Relaxed structures: PtTe

Shear strain was applied to PtTe between [11-20] and [1-100]. The strain is the decrease of the right angle between them, in hundredths of a radian. Only the atoms relaxed in the strained cells.

PtTe (R-3m), +0.75% shear strain between [11-20] and [1-100], relaxed in r2SCAN+D3(BJ) (VASP):
{"group": "P-1", "cell": {"a": 3.945, "b": 3.958, "c": 7.095, "alpha": 73.88, "beta": 73.89, "gamma": 60.32}, "sites": [["Pt", "2i", 0.1297, 0.1304, 0.6108], ["Te", "2i", 0.4019, 0.4045, 0.7943]]}

PtTe (R-3m), +0.75% shear strain between [11-20] and [1-100], relaxed in rev-vdW-DF2 (VASP):
{"group": "P-1", "cell": {"a": 3.974, "b": 3.987, "c": 7.111, "alpha": 73.79, "beta": 73.81, "gamma": 60.32}, "sites": [["Pt", "2i", 0.1302, 0.1309, 0.6094], ["Te", "2i", 0.4015, 0.404, 0.7956]]}

PtTe (R-3m), +1.5% shear strain between [11-20] and [1-100], relaxed in r2SCAN+D3(BJ) (VASP):
{"group": "P-1", "cell": {"a": 3.932, "b": 3.958, "c": 7.093, "alpha": 73.94, "beta": 73.98, "gamma": 60.65}, "sites": [["Pt", "2i", 0.1297, 0.1311, 0.6108], ["Te", "2i", 0.4019, 0.4071, 0.7943]]}

PtTe (R-3m), +1.5% shear strain between [11-20] and [1-100], relaxed in rev-vdW-DF2 (VASP):
{"group": "P-1", "cell": {"a": 3.961, "b": 3.987, "c": 7.109, "alpha": 73.86, "beta": 73.9, "gamma": 60.65}, "sites": [["Pt", "2i", 0.1302, 0.1316, 0.6094], ["Te", "2i", 0.4015, 0.4066, 0.7956]]}

PtTe (R-3m), +2.25% shear strain between [11-20] and [1-100], relaxed in r2SCAN+D3(BJ) (VASP):
{"group": "P-1", "cell": {"a": 3.919, "b": 3.958, "c": 7.09, "alpha": 74.01, "beta": 74.06, "gamma": 60.97}, "sites": [["Pt", "2i", 0.1297, 0.1319, 0.6108], ["Te", "2i", 0.4019, 0.4097, 0.7942]]}

PtTe (R-3m), +2.25% shear strain between [11-20] and [1-100], relaxed in rev-vdW-DF2 (VASP):
{"group": "P-1", "cell": {"a": 3.948, "b": 3.987, "c": 7.106, "alpha": 73.93, "beta": 73.98, "gamma": 60.97}, "sites": [["Pt", "2i", 0.1302, 0.1323, 0.6094], ["Te", "2i", 0.4015, 0.4091, 0.7956]]}
